Computed properties of Mg8S3O5 (C2)

This crystal was derived from ZnO (P42/mnm) by replacing Zn by Mg, then replacing 37.5% of the O by S in an ordered pattern.

How was it computed?
We optimised the atoms and lattice with plane-wave LDA in VASP, keeping the symmetry. We then ran r2SCAN (VASP) on the result. For comparison we relaxed it with the machine-learned potential MACE-MPA-0.

Computing times, on virtual CPUs of a shared server
Method | k-points | One run
LDA (VASP) | 5×5×5 | 5.6 min on 1 CPU
r2SCAN (VASP) | 5×5×5 | 9.3 min on 2 CPUs
MACE-MPA-0 | n/a | under 1 s on 1 CPU
One run is the wall time to compute the 16-atom cell from scratch, at fixed geometry with those k-points, plus any analysis of its bands, orbitals and charges, which differs between methods.

The formation energy's elemental references include the S8 molecule.

Where are the atoms?
{"space_group": "C2 (No. 5)", "abc_angstrom": [11.071, 8.257, 6.962], "angles": [90, 128.91, 90], "sites": [["S", "4c", 0.3221, 0.5077, 0.0687], ["O", "4c", 0.2983, 0.4978, 0.551], ["O", "2a", 0, 0.3263, 0], ["O", "2b", 0, 0.3061, 0.5], ["O", "2a", 0, 0.6785, 0], ["S", "2b", 0, 0.6922, 0.5], ["Mg", "4c", 0.0342, 0.8289, 0.249], ["Mg", "4c", 0.0293, 0.1918, 0.2724], ["Mg", "4c", 0.1614, 0.5, 0.1825], ["Mg", "4c", 0.1675, 0.4721, 0.6477]]}

What is known of its stability?
At 0 K, MACE-MPA-0 finds it unstable against strain. Its LDA energy of mixing from MgO and MgS in the P42/mnm structure is +143 meV/atom.

What does the calculation predict?
Method | Band gap (eV) | Formation energy (eV/atom) | Volume per atom (Å³) | Harmonic-mean electron mass (m_e)
LDA | 1.31 | −2.266 | 15.47 | 0.317
MACE-MPA-0 | n/a | −2.082 | 16.22 | n/a
r2SCAN | 2.03 | n/a | n/a | 0.359

In LDA the gap is direct in this ordered cell; the valence edge is mainly S p; the conduction edge is mainly Mg s and O s.